Relaxed structures: TiCo3

Biaxial strain was applied to TiCo3 in the (110) plane. Positive strain is tensile. The atoms and the rest of the lattice relaxed, so that the only stress is the imposed one.

TiCo3 (Pm-3m), -1% biaxial strain in the (110) plane, spin-polarized, relaxed in PBEsol (VASP):
{"group": "Cmmm", "cell": {"a": 4.96, "b": 4.995, "c": 3.507}, "sites": [["Co", "2b", 0, 0.5, 0], ["Co", "4f", 0.25, 0.25, 0.5], ["Ti", "2a", 0, 0, 0]]}

TiCo3 (Pm-3m), -3% biaxial strain in the (110) plane, other dimensions held, spin-polarized, relaxed in PBEsol (VASP):
{"group": "Cmmm", "cell": {"a": 4.86, "b": 5.01, "c": 3.436}, "sites": [["Co", "2b", 0, 0.5, 0], ["Co", "4f", 0.25, 0.25, 0.5], ["Ti", "2a", 0, 0, 0]]}
